Hf3Fe4Ge4 (Immm)

The starting structure is that of Hf3Ni4Ge4 (Immm), with Ni replaced by Fe.

Method
VASP relaxed the atoms and the lattice in PBE, with PBE PAW potentials (Fe_pv, Ge_d, Hf_pv), a 520 eV cutoff, Gaussian smearing of 0.1 eV and 7×7×7 k-points along the computed cell's own vectors. The spins are collinear and spin–orbit coupling is left out, so no moment has an orbital part. An atom's moment is the part within a sphere round it, so the atoms' moments needn't add up to the cell's. In a test, such moments on V to Ni lay typically 0.2 to 0.4 μB from measured ordered moments. In a test, a search of spin orders like the one below ended with antiparallel spins for three in four known antiferromagnets, and with parallel ones for seven in eight ferromagnets.

Computing times, on virtual CPUs of a shared server
Method | k-points | Work | Runs | Total CPU time
PBE (VASP) | 7×7×7 | 1 cell of 11 atoms, relaxed | 7 | 12 h
A total includes any relaxation, mostly from another method's geometry, and further runs for band edges, spin states, other properties or references, whose cells and meshes can differ.

The PBE formation energy is against the pure elements, each relaxed by the same method, and has no fitted corrections. In a test on known compounds, such values lay typically 0.05 eV per atom from measured enthalpies, and over 0.18 in one case of ten. It doesn't show whether the crystal is stable against other compounds.

Results
Property | Method and value
Net spin moment of the 11-atom cell | PBE gives 5.54 μB
Formation energy | PBE gives −0.453 eV/atom
Volume | PBE gives 15.18 Å³ per atom

In PBE the state given has parallel spins, and no gap or one of under 0.1 eV. Its spins started with sizes of 3 μB on Fe. The crystal was first relaxed from a start with parallel spins, and two other patterns of signs were then tried at that geometry. The first state is the one given. The nearest other had antiparallel spins that cancel, and lay 6 meV per atom of Fe above it. So small a difference leaves the true order open. The relaxation kept the symmetry of the atoms and their starting spins. Any distortions of under 0.02 Å were then averaged out.

Structure
The crystal is orthorhombic (Immm). Its 11-atom cell in fractional coordinates:
a, b, c = 3.886, 6.667, 7.511 Å; α, β, γ = 116.35°, 104.99°, 90°
Fe 0.178 0.4846 0.356
Fe 0.822 0.5154 0.644
Fe 0.178 0.8714 0.356
Fe 0.822 0.1286 0.644
Ge 0.282 0.282 0.564
Ge 0 0.2006 0
Ge 0 0.7994 0
Ge 0.718 0.718 0.436
Hf 0.3728 0.8728 0.7455
Hf 0.6272 0.1272 0.2545
Hf 0.5 0.5 0

Spin moments in μB, in the same order of atoms:
PBE: 1.53 1.53 1.53 1.53 −0.05 −0.01 −0.01 −0.05 −0.16 −0.16 −0.04